Relaxed structures: C14H14N4O6

Hydrostatic pressure was applied to C14H14N4O6. The atoms and the lattice relaxed at each pressure.

C14H14N4O6 (P-1), relaxed in r2SCAN+rVV10:
{"group": "P-1", "cell": {"a": 3.599, "b": 7.399, "c": 12.345, "alpha": 86.07, "beta": 88.94, "gamma": 82.75}, "sites": [["C", "2i", 0.0024, 0.6344, 0.7755], ["C", "2i", 0.0688, 0.423, 0.6422], ["C", "2i", 0.0698, 0.7078, 0.2889], ["C", "2i", 0.13, 0.4916, 0.1506], ["C", "2i", 0.1681, 0.6652, 0.1832], ["C", "2i", 0.3003, 0.8039, 0.1014], ["C", "2i", 0.4502, 0.9301, 0.5467], ["H", "2i", 0.0379, 0.7716, 0.7946], ["H", "2i", 0.0956, 0.8388, 0.32], ["H", "2i", 0.1661, 0.3951, 0.5609], ["H", "2i", 0.2002, 0.6886, 0.6122], ["H", "2i", 0.2071, 0.454, 0.0693], ["H", "2i", 0.4345, 0.9664, 0.221], ["H", "2i", 0.4917, 0.9514, 0.9131], ["N", "2i", 0.0984, 0.5891, 0.6748], ["N", "2i", 0.4123, 0.9517, 0.1401], ["O", "2i", 0.2969, 0.7768, 0.0034], ["O", "2i", 0.3116, 0.7922, 0.517], ["O", "2i", 0.4901, 0.0404, 0.3576]]}

C14H14N4O6 (P-1), at 1.5 GPa, relaxed in r2SCAN+D3(BJ):
{"group": "P-1", "cell": {"a": 3.485, "b": 7.312, "c": 12.254, "alpha": 86.51, "beta": 88.97, "gamma": 81.48}, "sites": [["C", "2i", 0.0048, 0.6369, 0.7781], ["C", "2i", 0.0609, 0.4245, 0.6418], ["C", "2i", 0.0769, 0.707, 0.289], ["C", "2i", 0.1266, 0.4899, 0.1479], ["C", "2i", 0.1685, 0.6644, 0.1818], ["C", "2i", 0.2966, 0.8044, 0.0999], ["C", "2i", 0.4502, 0.9296, 0.5464], ["H", "2i", 0.0445, 0.7744, 0.7981], ["H", "2i", 0.1068, 0.8383, 0.3211], ["H", "2i", 0.1556, 0.3964, 0.5595], ["H", "2i", 0.1964, 0.6895, 0.6135], ["H", "2i", 0.2009, 0.4519, 0.0657], ["H", "2i", 0.4344, 0.9678, 0.2206], ["H", "2i", 0.4945, 0.9489, 0.914], ["N", "2i", 0.0949, 0.5912, 0.6758], ["N", "2i", 0.4089, 0.9535, 0.1391], ["O", "2i", 0.2896, 0.7772, 0.0012], ["O", "2i", 0.3111, 0.7908, 0.5156], ["O", "2i", 0.4897, 0.0414, 0.357]]}

C14H14N4O6 (P-1), at 1.5 GPa, relaxed in rVV10:
{"group": "P-1", "cell": {"a": 3.521, "b": 7.356, "c": 12.304, "alpha": 86.9, "beta": 88.71, "gamma": 80.97}, "sites": [["C", "2i", 0.0033, 0.6354, 0.7798], ["C", "2i", 0.0583, 0.4227, 0.6417], ["C", "2i", 0.0792, 0.708, 0.2891], ["C", "2i", 0.1284, 0.491, 0.1466], ["C", "2i", 0.17, 0.6655, 0.1812], ["C", "2i", 0.298, 0.8049, 0.0998], ["C", "2i", 0.4523, 0.9291, 0.5462], ["H", "2i", 0.0432, 0.7726, 0.8007], ["H", "2i", 0.1099, 0.8391, 0.3219], ["H", "2i", 0.1528, 0.3943, 0.559], ["H", "2i", 0.1964, 0.6863, 0.6158], ["H", "2i", 0.203, 0.4525, 0.064], ["H", "2i", 0.4329, 0.9698, 0.2212], ["H", "2i", 0.4942, 0.9482, 0.9139], ["N", "2i", 0.0933, 0.5894, 0.6768], ["N", "2i", 0.4086, 0.9544, 0.1393], ["O", "2i", 0.2937, 0.777, 0.0001], ["O", "2i", 0.3195, 0.7885, 0.5151], ["O", "2i", 0.491, 0.0411, 0.3562]]}

C14H14N4O6 (P-1), at 1.5 GPa, relaxed in r2SCAN+rVV10:
{"group": "P-1", "cell": {"a": 3.463, "b": 7.308, "c": 12.253, "alpha": 86.49, "beta": 89.18, "gamma": 81.29}, "sites": [["C", "2i", 0.0041, 0.6373, 0.7781], ["C", "2i", 0.0603, 0.4247, 0.6419], ["C", "2i", 0.077, 0.707, 0.2889], ["C", "2i", 0.1266, 0.4897, 0.1477], ["C", "2i", 0.1682, 0.6643, 0.1816], ["C", "2i", 0.2952, 0.8046, 0.0997], ["C", "2i", 0.4494, 0.9296, 0.5463], ["H", "2i", 0.0441, 0.7751, 0.7982], ["H", "2i", 0.1062, 0.8387, 0.321], ["H", "2i", 0.1553, 0.3964, 0.5595], ["H", "2i", 0.1945, 0.6901, 0.6134], ["H", "2i", 0.2008, 0.4515, 0.0654], ["H", "2i", 0.4348, 0.9678, 0.2206], ["H", "2i", 0.4954, 0.9484, 0.9142], ["N", "2i", 0.0938, 0.5916, 0.6758], ["N", "2i", 0.408, 0.9538, 0.139], ["O", "2i", 0.2869, 0.7775, 0.0009], ["O", "2i", 0.3084, 0.7913, 0.5152], ["O", "2i", 0.4898, 0.0418, 0.3569]]}

C14H14N4O6 (P-1), at 3 GPa, relaxed in r2SCAN+D3(BJ):
{"group": "P-1", "cell": {"a": 3.39, "b": 7.252, "c": 12.179, "alpha": 86.78, "beta": 89.15, "gamma": 80.61}, "sites": [["C", "2i", 0.0044, 0.6391, 0.7796], ["C", "2i", 0.0556, 0.4257, 0.6415], ["C", "2i", 0.0813, 0.7065, 0.289], ["C", "2i", 0.1257, 0.4885, 0.1461], ["C", "2i", 0.169, 0.6638, 0.1808], ["C", "2i", 0.2935, 0.805, 0.0988], ["C", "2i", 0.4492, 0.9292, 0.546], ["H", "2i", 0.0467, 0.777, 0.8002], ["H", "2i", 0.1127, 0.8385, 0.3216], ["H", "2i", 0.1495, 0.3974, 0.5585], ["H", "2i", 0.192, 0.6909, 0.6139], ["H", "2i", 0.1988, 0.4501, 0.0632], ["H", "2i", 0.4359, 0.9686, 0.2204], ["H", "2i", 0.4959, 0.9466, 0.9147], ["N", "2i", 0.0911, 0.5931, 0.6764], ["N", "2i", 0.4071, 0.9549, 0.1384], ["O", "2i", 0.2826, 0.7779, 0.9994], ["O", "2i", 0.3083, 0.7902, 0.5142], ["O", "2i", 0.4907, 0.0425, 0.3564]]}

C14H14N4O6 (P-1), at 3 GPa, relaxed in rVV10:
{"group": "P-1", "cell": {"a": 3.425, "b": 7.297, "c": 12.236, "alpha": 87.12, "beta": 88.89, "gamma": 80.12}, "sites": [["C", "2i", 0.0038, 0.6377, 0.7811], ["C", "2i", 0.0523, 0.4244, 0.6414], ["C", "2i", 0.0839, 0.7071, 0.2892], ["C", "2i", 0.1267, 0.4896, 0.145], ["C", "2i", 0.1701, 0.6647, 0.1803], ["C", "2i", 0.2943, 0.8054, 0.0988], ["C", "2i", 0.4514, 0.9287, 0.5459], ["H", "2i", 0.0466, 0.7752, 0.8026], ["H", "2i", 0.1164, 0.8388, 0.3224], ["H", "2i", 0.1455, 0.3958, 0.558], ["H", "2i", 0.1922, 0.6882, 0.616], ["H", "2i", 0.1996, 0.4508, 0.0618], ["H", "2i", 0.4337, 0.9705, 0.221], ["H", "2i", 0.4963, 0.9461, 0.9145], ["N", "2i", 0.0894, 0.5916, 0.6772], ["N", "2i", 0.4057, 0.9558, 0.1386], ["O", "2i", 0.2863, 0.7777, 0.9985], ["O", "2i", 0.3168, 0.7879, 0.5138], ["O", "2i", 0.492, 0.0421, 0.3557]]}

C14H14N4O6 (P-1), at 3 GPa, relaxed in r2SCAN+rVV10:
{"group": "P-1", "cell": {"a": 3.372, "b": 7.25, "c": 12.181, "alpha": 86.77, "beta": 89.27, "gamma": 80.47}, "sites": [["C", "2i", 0.004, 0.6394, 0.7797], ["C", "2i", 0.0549, 0.4259, 0.6415], ["C", "2i", 0.0818, 0.7064, 0.289], ["C", "2i", 0.1259, 0.4884, 0.146], ["C", "2i", 0.1691, 0.6637, 0.1807], ["C", "2i", 0.2927, 0.8051, 0.0988], ["C", "2i", 0.4487, 0.9292, 0.546], ["H", "2i", 0.0465, 0.7775, 0.8003], ["H", "2i", 0.1129, 0.8387, 0.3216], ["H", "2i", 0.1491, 0.3976, 0.5584], ["H", "2i", 0.1907, 0.6914, 0.6139], ["H", "2i", 0.1991, 0.4499, 0.063], ["H", "2i", 0.4369, 0.9686, 0.2204], ["H", "2i", 0.4962, 0.9463, 0.9148], ["N", "2i", 0.0903, 0.5935, 0.6764], ["N", "2i", 0.4069, 0.9551, 0.1383], ["O", "2i", 0.2804, 0.7782, 0.9993], ["O", "2i", 0.3064, 0.7905, 0.5139], ["O", "2i", 0.4906, 0.0428, 0.3564]]}

C14H14N4O6 (P-1), at 6 GPa, relaxed in r2SCAN+D3(BJ):
{"group": "P-1", "cell": {"a": 3.265, "b": 7.157, "c": 12.071, "alpha": 87.13, "beta": 89.34, "gamma": 79.45}, "sites": [["C", "2i", 0.0048, 0.6423, 0.7815], ["C", "2i", 0.0471, 0.4274, 0.641], ["C", "2i", 0.0893, 0.7058, 0.2892], ["C", "2i", 0.1243, 0.4865, 0.1438], ["C", "2i", 0.1708, 0.6628, 0.1796], ["C", "2i", 0.2905, 0.8058, 0.0976], ["C", "2i", 0.448, 0.9286, 0.5456], ["H", "2i", 0.0516, 0.781, 0.8028], ["H", "2i", 0.124, 0.8389, 0.3224], ["H", "2i", 0.1397, 0.399, 0.5569], ["H", "2i", 0.1869, 0.6929, 0.6144], ["H", "2i", 0.1955, 0.4475, 0.06], ["H", "2i", 0.4408, 0.9696, 0.2203], ["H", "2i", 0.4958, 0.9433, 0.9157], ["N", "2i", 0.0857, 0.596, 0.677], ["N", "2i", 0.4069, 0.9569, 0.1376], ["O", "2i", 0.2731, 0.7789, 0.9972], ["O", "2i", 0.3062, 0.7886, 0.5122], ["O", "2i", 0.4939, 0.0436, 0.3556]]}

C14H14N4O6 (P-1), at 6 GPa, relaxed in rVV10:
{"group": "P-1", "cell": {"a": 3.298, "b": 7.205, "c": 12.134, "alpha": 87.41, "beta": 89.12, "gamma": 79.05}, "sites": [["C", "2i", 0.0047, 0.641, 0.7827], ["C", "2i", 0.044, 0.4264, 0.6408], ["C", "2i", 0.091, 0.7063, 0.2893], ["C", "2i", 0.1245, 0.4875, 0.143], ["C", "2i", 0.1709, 0.6638, 0.1793], ["C", "2i", 0.2905, 0.8062, 0.0976], ["C", "2i", 0.45, 0.9282, 0.5454], ["H", "2i", 0.0519, 0.7792, 0.8047], ["H", "2i", 0.1264, 0.839, 0.3231], ["H", "2i", 0.1351, 0.398, 0.5564], ["H", "2i", 0.187, 0.6909, 0.616], ["H", "2i", 0.1954, 0.4483, 0.0589], ["H", "2i", 0.4371, 0.9716, 0.2209], ["H", "2i", 0.4969, 0.9428, 0.9154], ["N", "2i", 0.0843, 0.5948, 0.6775], ["N", "2i", 0.4045, 0.9578, 0.1379], ["O", "2i", 0.2769, 0.7786, 0.9965], ["O", "2i", 0.3135, 0.7867, 0.5117], ["O", "2i", 0.4949, 0.0435, 0.355]]}

C14H14N4O6 (P-1), at 6 GPa, relaxed in r2SCAN+rVV10:
{"group": "P-1", "cell": {"a": 3.254, "b": 7.152, "c": 12.08, "alpha": 87.13, "beta": 89.4, "gamma": 79.29}, "sites": [["C", "2i", 0.0048, 0.6427, 0.7815], ["C", "2i", 0.0453, 0.4277, 0.641], ["C", "2i", 0.0911, 0.7056, 0.2892], ["C", "2i", 0.1241, 0.4862, 0.1437], ["C", "2i", 0.1715, 0.6626, 0.1796], ["C", "2i", 0.2903, 0.8058, 0.0976], ["C", "2i", 0.4474, 0.9286, 0.5455], ["H", "2i", 0.0525, 0.7815, 0.8028], ["H", "2i", 0.1263, 0.8388, 0.3224], ["H", "2i", 0.1379, 0.3993, 0.5568], ["H", "2i", 0.1859, 0.6933, 0.6144], ["H", "2i", 0.1949, 0.4472, 0.0598], ["H", "2i", 0.4427, 0.9694, 0.2202], ["H", "2i", 0.4955, 0.9431, 0.9158], ["N", "2i", 0.0847, 0.5964, 0.677], ["N", "2i", 0.4076, 0.9569, 0.1375], ["O", "2i", 0.2712, 0.7791, 0.9972], ["O", "2i", 0.3051, 0.7886, 0.512], ["O", "2i", 0.4951, 0.0435, 0.3556]]}
